Relaxed structures: AlIn2GaAs4

In AlIn2GaAs4, a fraction x of the As atoms was replaced by P. Every composition used one cell of 8 atoms with 4 of these sites, and the atoms and the lattice relaxed.

AlIn2GaAs4 (P-42m), relaxed in PBEsol+D3(BJ) (GPAW):
{"group": "P-42m", "cell": {"a": 5.815, "c": 5.834}, "sites": [["Al", "1a", 0, 0, 0], ["As", "4n", 0.2494, 0.2494, 0.2307], ["Ga", "1d", 0.5, 0.5, 0], ["In", "2f", 0, 0.5, 0.5]]}

AlIn2GaAs3P (Cm), relaxed in r2SCAN (VASP):
{"group": "Cm", "cell": {"a": 8.219, "b": 8.245, "c": 5.859, "beta": 90.0}, "sites": [["Al", "2a", 0.4947, 0.5, 0.9954], ["As", "2a", 0.2495, 0, 0.7712], ["As", "4b", 0.0003, 0.2493, 0.2287], ["Ga", "2a", 0.0046, 0.5, 0.9968], ["In", "4b", 0.2503, 0.2535, 0.5044], ["P", "2a", 0.25, 0.5, 0.7704]]}

AlIn2GaAs3P (Cm), relaxed in PBEsol (VASP):
{"group": "Cm", "cell": {"a": 8.209, "b": 8.233, "c": 5.84, "beta": 90.01}, "sites": [["Al", "2a", 0.4941, 0.5, 0.0049], ["As", "2a", 0.2499, 0, 0.2287], ["As", "4b", 0.0004, 0.2497, 0.7708], ["Ga", "2a", 0.0051, 0.5, 0.0035], ["In", "4b", 0.2504, 0.2533, 0.4954], ["P", "2a", 0.2493, 0.5, 0.2306]]}

AlIn2GaAs3P (Cm), relaxed in PBEsol+D3(BJ) (GPAW):
{"group": "Cm", "cell": {"a": 8.14, "b": 8.162, "c": 5.784, "beta": 90.01}, "sites": [["Al", "2a", 0.4942, 0.5, 0.995], ["As", "2a", 0.2491, 0, 0.7701], ["As", "4b", 0.0005, 0.249, 0.2302], ["Ga", "2a", 0.0044, 0.5, 0.997], ["In", "4b", 0.2506, 0.2536, 0.5046], ["P", "2a", 0.2501, 0.5, 0.7684]]}

AlIn2GaAs3P (Cm), relaxed in LDA (CP2K):
{"group": "Cm", "cell": {"a": 8.149, "b": 8.172, "c": 5.797, "beta": 90.01}, "sites": [["Al", "2a", 0.4944, 0.5, 0.0045], ["As", "2a", 0.2496, 0, 0.2285], ["As", "4b", 0.0004, 0.2495, 0.771], ["Ga", "2a", 0.0049, 0.5, 0.0036], ["In", "4b", 0.2503, 0.2533, 0.4955], ["P", "2a", 0.2497, 0.5, 0.2303]]}

AlIn2GaAs2P2 (Cmm2), relaxed in r2SCAN (VASP):
{"group": "Cmm2", "cell": {"a": 8.132, "b": 8.184, "c": 5.808}, "sites": [["Al", "2a", 0, 0, 0.9912], ["As", "4e", 0, 0.2492, 0.2282], ["Ga", "2b", 0, 0.5, 0.9935], ["In", "4c", 0.25, 0.25, 0.5087], ["P", "4d", 0.25, 0, 0.7707]]}

AlIn2GaAs2P2 (Cmm2), relaxed in PBEsol+D3(BJ) (GPAW):
{"group": "Cmm2", "cell": {"a": 8.055, "b": 8.101, "c": 5.736}, "sites": [["Al", "2a", 0, 0, 0.99], ["As", "4e", 0, 0.2485, 0.2297], ["Ga", "2b", 0, 0.5, 0.9942], ["In", "4c", 0.25, 0.25, 0.5091], ["P", "4d", 0.2498, 0, 0.7691]]}

AlIn2GaAs2P2 (Cmm2), relaxed in LDA (CP2K):
{"group": "Cmm2", "cell": {"a": 8.058, "b": 8.108, "c": 5.75}, "sites": [["Al", "2a", 0, 0, 0.9911], ["As", "4e", 0, 0.2492, 0.2285], ["Ga", "2b", 0, 0.5, 0.9932], ["In", "4c", 0.25, 0.25, 0.5089], ["P", "4d", 0.2497, 0.5, 0.7705]]}

AlIn2GaAsP3 (Cm), relaxed in r2SCAN (VASP):
{"group": "Cm", "cell": {"a": 8.099, "b": 8.072, "c": 5.755, "beta": 90.01}, "sites": [["Al", "2a", 0.005, 0, 0.9959], ["As", "2a", 0.2507, 0.5, 0.2276], ["Ga", "2a", 0.4953, 0, 0.9966], ["In", "4b", 0.2499, 0.2467, 0.5044], ["P", "2a", 0.2497, 0, 0.2286], ["P", "4b", 0.4998, 0.2502, 0.7713]]}

AlIn2GaAsP3 (Cm), relaxed in PBEsol (VASP):
{"group": "Cm", "cell": {"a": 8.083, "b": 8.056, "c": 5.733, "beta": 90.01}, "sites": [["Al", "2a", 0.0056, 0, 0.0044], ["As", "2a", 0.2503, 0.5, 0.7725], ["Ga", "2a", 0.4949, 0, 0.0035], ["In", "4b", 0.2498, 0.2468, 0.4955], ["P", "2a", 0.2502, 0, 0.7705], ["P", "4b", 0.4997, 0.2497, 0.2291]]}

AlIn2GaAsP3 (Cm), relaxed in PBEsol+D3(BJ) (GPAW):
{"group": "Cm", "cell": {"a": 8.022, "b": 7.997, "c": 5.685, "beta": 90.02}, "sites": [["Al", "2a", 0.0055, 0, 0.9952], ["As", "2a", 0.2515, 0.5, 0.229], ["Ga", "2a", 0.4957, 0, 0.9971], ["In", "4b", 0.2495, 0.2465, 0.5045], ["P", "2a", 0.2492, 0, 0.2304], ["P", "4b", 0.4996, 0.2506, 0.7696]]}

AlIn2GaAsP3 (Cm), relaxed in LDA (CP2K):
{"group": "Cm", "cell": {"a": 8.026, "b": 7.999, "c": 5.694, "beta": 90.01}, "sites": [["Al", "2a", 0.0051, 0, 0.0042], ["As", "2a", 0.2506, 0.5, 0.7723], ["Ga", "2a", 0.4952, 0, 0.0035], ["In", "4b", 0.2498, 0.2466, 0.4956], ["P", "2a", 0.2499, 0, 0.7712], ["P", "4b", 0.4998, 0.25, 0.2288]]}

AlIn2GaP4 (P-42m), relaxed in r2SCAN (VASP):
{"group": "P-42m", "cell": {"a": 5.666, "c": 5.704}, "sites": [["Al", "1a", 0, 0, 0], ["Ga", "1d", 0.5, 0.5, 0], ["In", "2f", 0, 0.5, 0.5], ["P", "4n", 0.2497, 0.2497, 0.2281]]}

AlIn2GaP4 (P-42m), relaxed in PBEsol+D3(BJ) (GPAW):
{"group": "P-42m", "cell": {"a": 5.615, "c": 5.636}, "sites": [["Al", "1a", 0, 0, 0], ["Ga", "1d", 0.5, 0.5, 0], ["In", "2f", 0, 0.5, 0.5], ["P", "4n", 0.2491, 0.2491, 0.2299]]}

AlIn2GaP4 (P-42m), relaxed in LDA (CP2K):
{"group": "P-42m", "cell": {"a": 5.614, "c": 5.644}, "sites": [["Al", "1a", 0, 0, 0], ["Ga", "1d", 0.5, 0.5, 0], ["In", "2f", 0, 0.5, 0.5], ["P", "4n", 0.2499, 0.2499, 0.2283]]}
